Nb3Zr2N5 (R-3m)

Nb3Zr2N5 was derived from Nb3V2N5 (R-3m; itself made from NbN by substitution) by replacing V by Zr.

Method
Structure relaxed by PBE in the program VASP. Relaxed separately: the machine-learned potential PET-OMat-S.

Computing times, on virtual CPUs of a shared server
Method | k-points | One run
PBE (VASP) | 12×12×12 | 4.6 min on 4 CPUs
PET-OMat-S | n/a | under 1 s on 1 CPU
One run is the wall time to compute the 10-atom cell from scratch, at fixed geometry with those k-points, plus any analysis of its bands, orbitals and charges, which differs between methods.

A machine-learned potential finds that this structure, once disturbed, distorts and gains at least 21 meV per atom. The density of states is a broadened average over interpolated bands, and can be 20% or more from the value at the Fermi level itself.

Structure
data_Nb3Zr2N5
_symmetry_space_group_name_H-M 'R-3m'
_symmetry_Int_Tables_number 166
_cell_length_a 3.179
_cell_length_b 3.179
_cell_length_c 38.683
_cell_angle_alpha 90
_cell_angle_beta 90
_cell_angle_gamma 120
loop_
_atom_site_label
_atom_site_fract_x
_atom_site_fract_y
_atom_site_fract_z
N1 0 0 0.1018
N2 0 0 0.5
N3 0 0 0.3003
Zr1 0 0 0.4005
Nb1 0 0 0.199
Nb2 0 0 0

Stability
At 0 K, PET-OMat-S finds it unstable, with imaginary vibration in a supercell of 40 atoms (down to 203i cm⁻¹).

Properties
Property | Method and value
Formation energy (eV/atom) | PBE gives −1.310, PET-OMat-S gives −1.285
Volume per atom (Å³) | PBE gives 11.29, PET-OMat-S gives 11.45
Bulk modulus (GPa) | PET-OMat-S gives 263
Density of states at E_F (states/eV per atom) | PBE gives 0.43

It has no band gap in PBE, and the states at the Fermi level are mainly Nb d and Zr d.